Relaxed structures: Cs3Na3Bi2

In Cs3Na3Bi2, every Bi atom was replaced by P, As or Sb. Each began in the structure of Cs3Na3Bi2, and the atoms and the lattice relaxed within its symmetry.

Cs3Na3Bi2 (P3m1), relaxed in r2SCAN (VASP):
{"group": "P3m1", "cell": {"a": 5.693, "c": 13.057}, "sites": [["Bi", "1a", 0, 0, 0.6893], ["Bi", "1b", "1/3", "2/3", 0.1751], ["Cs", "1a", 0, 0, 0.0003], ["Cs", "1a", 0, 0, 0.327], ["Cs", "1b", "1/3", "2/3", 0.5062], ["Na", "1b", "1/3", "2/3", 0.7849], ["Na", "1c", "2/3", "1/3", 0.1668], ["Na", "1c", "2/3", "1/3", 0.7043]]}

Cs3Na3Bi2 (P3m1), relaxed in SG4 (VASP):
{"group": "P3m1", "cell": {"a": 5.729, "c": 12.303}, "sites": [["Bi", "1a", 0, 0, 0.6847], ["Bi", "1b", "1/3", "2/3", 0.1608], ["Cs", "1a", 0, 0, 0.3253], ["Cs", "1a", 0, 0, 0.9963], ["Cs", "1b", "1/3", "2/3", 0.5112], ["Na", "1b", "1/3", "2/3", 0.8127], ["Na", "1c", "2/3", "1/3", 0.1551], ["Na", "1c", "2/3", "1/3", 0.7079]]}

Cs3Na3P2 (P3m1), unstable to distortion according to a learned potential, relaxed in PBEsol (GPAW) (doubtful: two programs disagree under PBEsol):
{"group": "P3m1", "cell": {"a": 5.032, "c": 13.461}, "sites": [["Cs", "1a", 0, 0, 0.3006], ["Cs", "1a", 0, 0, 0.9968], ["Cs", "1b", "1/3", "2/3", 0.5368], ["Na", "1b", "1/3", "2/3", 0.7903], ["Na", "1c", "2/3", "1/3", 0.1513], ["Na", "1c", "2/3", "1/3", 0.7136], ["P", "1a", 0, 0, 0.7066], ["P", "1b", "1/3", "2/3", 0.1578]]}

Cs3Na3P2 (P3m1), unstable to distortion according to a learned potential, relaxed in r2SCAN (VASP) (doubtful: two programs disagree under PBEsol):
{"group": "P3m1", "cell": {"a": 5.077, "c": 13.318}, "sites": [["Cs", "1a", 0, 0, 0.3105], ["Cs", "1a", 0, 0, 0.9998], ["Cs", "1b", "1/3", "2/3", 0.525], ["Na", "1b", "1/3", "2/3", 0.7822], ["Na", "1c", "2/3", "1/3", 0.1593], ["Na", "1c", "2/3", "1/3", 0.7074], ["P", "1a", 0, 0, 0.702], ["P", "1b", "1/3", "2/3", 0.1676]]}

Cs3Na3P2 (P3m1), unstable to distortion according to a learned potential, relaxed in SG4 (VASP):
{"group": "P3m1", "cell": {"a": 5.018, "c": 14.087}, "sites": [["Cs", "1a", 0, 0, 0.2864], ["Cs", "1a", 0, 0, 0.9932], ["Cs", "1b", "1/3", "2/3", 0.5531], ["Na", "1b", "1/3", "2/3", 0.7972], ["Na", "1c", "2/3", "1/3", 0.1407], ["Na", "1c", "2/3", "1/3", 0.7226], ["P", "1a", 0, 0, 0.7151], ["P", "1b", "1/3", "2/3", 0.1456]]}

Cs3Na3As2 (P3m1), relaxed in PBEsol (GPAW) (doubtful: two programs disagree under PBEsol):
{"group": "P3m1", "cell": {"a": 5.205, "c": 12.88}, "sites": [["As", "1a", 0, 0, 0.6975], ["As", "1b", "1/3", "2/3", 0.1689], ["Cs", "1a", 0, 0, 0.3137], ["Cs", "1a", 0, 0, 0.9985], ["Cs", "1b", "1/3", "2/3", 0.5206], ["Na", "1b", "1/3", "2/3", 0.7881], ["Na", "1c", "2/3", "1/3", 0.16], ["Na", "1c", "2/3", "1/3", 0.7067]]}

Cs3Na3As2 (P3m1), relaxed in r2SCAN (VASP) (doubtful: two programs disagree under PBEsol):
{"group": "P3m1", "cell": {"a": 5.223, "c": 13.169}, "sites": [["As", "1a", 0, 0, 0.6981], ["As", "1b", "1/3", "2/3", 0.1727], ["Cs", "1a", 0, 0, 0.0004], ["Cs", "1a", 0, 0, 0.3163], ["Cs", "1b", "1/3", "2/3", 0.5177], ["Na", "1b", "1/3", "2/3", 0.7803], ["Na", "1c", "2/3", "1/3", 0.1627], ["Na", "1c", "2/3", "1/3", 0.7057]]}

Cs3Na3As2 (P3m1), relaxed in SG4 (VASP):
{"group": "P3m1", "cell": {"a": 5.21, "c": 13.015}, "sites": [["As", "1a", 0, 0, 0.6995], ["As", "1b", "1/3", "2/3", 0.165], ["Cs", "1a", 0, 0, 0.3096], ["Cs", "1a", 0, 0, 0.9972], ["Cs", "1b", "1/3", "2/3", 0.5252], ["Na", "1b", "1/3", "2/3", 0.7913], ["Na", "1c", "2/3", "1/3", 0.1564], ["Na", "1c", "2/3", "1/3", 0.7097]]}

Cs3Na3Sb2 (P3m1), relaxed in PBEsol (GPAW) (doubtful: two programs disagree under PBEsol):
{"group": "P3m1", "cell": {"a": 5.553, "c": 12.463}, "sites": [["Cs", "1a", 0, 0, 0.3267], ["Cs", "1a", 0, 0, 0], ["Cs", "1b", "1/3", "2/3", 0.5075], ["Na", "1b", "1/3", "2/3", 0.7926], ["Na", "1c", "2/3", "1/3", 0.1645], ["Na", "1c", "2/3", "1/3", 0.7026], ["Sb", "1a", 0, 0, 0.6875], ["Sb", "1b", "1/3", "2/3", 0.1726]]}

Cs3Na3Sb2 (P3m1), relaxed in r2SCAN (VASP) (doubtful: two programs disagree under PBEsol):
{"group": "P3m1", "cell": {"a": 5.581, "c": 13.04}, "sites": [["Cs", "1a", 0, 0, 0.0019], ["Cs", "1a", 0, 0, 0.3278], ["Cs", "1b", "1/3", "2/3", 0.5056], ["Na", "1b", "1/3", "2/3", 0.778], ["Na", "1c", "2/3", "1/3", 0.1695], ["Na", "1c", "2/3", "1/3", 0.702], ["Sb", "1a", 0, 0, 0.6904], ["Sb", "1b", "1/3", "2/3", 0.1788]]}

Cs3Na3Sb2 (P3m1), relaxed in SG4 (VASP):
{"group": "P3m1", "cell": {"a": 5.582, "c": 12.426}, "sites": [["Cs", "1a", 0, 0, 0.3252], ["Cs", "1a", 0, 0, 0.999], ["Cs", "1b", "1/3", "2/3", 0.5086], ["Na", "1b", "1/3", "2/3", 0.7968], ["Na", "1c", "2/3", "1/3", 0.1623], ["Na", "1c", "2/3", "1/3", 0.7047], ["Sb", "1a", 0, 0, 0.687], ["Sb", "1b", "1/3", "2/3", 0.1703]]}

Cs3Na3Sb2 (P3m1), held on the lattice of Cs3Na3Bi2, relaxed in HSE06 (VASP) (doubtful: two programs disagree under PBEsol):
{"group": "P3m1", "cell": {"a": 5.695, "c": 13.199}, "sites": [["Cs", "1a", 0, 0, 0.0031], ["Cs", "1a", 0, 0, 0.3211], ["Cs", "1b", "1/3", "2/3", 0.5078], ["Na", "1b", "1/3", "2/3", 0.777], ["Na", "1c", "2/3", "1/3", 0.1702], ["Na", "1c", "2/3", "1/3", 0.7036], ["Sb", "1a", 0, 0, 0.6914], ["Sb", "1b", "1/3", "2/3", 0.1796]]}

Cs3Na3Sb2 (P3m1), held on the lattice of Cs3Na3Bi2, relaxed in PBEsol (GPAW) (doubtful: two programs disagree under PBEsol):
{"group": "P3m1", "cell": {"a": 5.677, "c": 12.527}, "sites": [["Cs", "1a", 0, 0, 0.0007], ["Cs", "1a", 0, 0, 0.3237], ["Cs", "1b", "1/3", "2/3", 0.5084], ["Na", "1b", "1/3", "2/3", 0.7933], ["Na", "1c", "2/3", "1/3", 0.1642], ["Na", "1c", "2/3", "1/3", 0.7034], ["Sb", "1a", 0, 0, 0.6878], ["Sb", "1b", "1/3", "2/3", 0.1725]]}

Cs3Na3Sb2 (P3m1), held on the lattice of Cs3Na3Bi2, relaxed in r2SCAN (VASP) (doubtful: two programs disagree under PBEsol):
{"group": "P3m1", "cell": {"a": 5.693, "c": 13.058}, "sites": [["Cs", "1a", 0, 0, 0.0036], ["Cs", "1a", 0, 0, 0.3269], ["Cs", "1b", "1/3", "2/3", 0.5046], ["Na", "1b", "1/3", "2/3", 0.7766], ["Na", "1c", "2/3", "1/3", 0.1715], ["Na", "1c", "2/3", "1/3", 0.7002], ["Sb", "1a", 0, 0, 0.6897], ["Sb", "1b", "1/3", "2/3", 0.1807]]}

Cs3Na3Sb2 (P3m1), held on the lattice of Cs3Na3Bi2, relaxed in SG4 (VASP):
{"group": "P3m1", "cell": {"a": 5.717, "c": 12.393}, "sites": [["Cs", "1a", 0, 0, 0.3227], ["Cs", "1a", 0, 0, 0.9992], ["Cs", "1b", "1/3", "2/3", 0.51], ["Na", "1b", "1/3", "2/3", 0.8015], ["Na", "1c", "2/3", "1/3", 0.1602], ["Na", "1c", "2/3", "1/3", 0.7057], ["Sb", "1a", 0, 0, 0.6867], ["Sb", "1b", "1/3", "2/3", 0.1678]]}
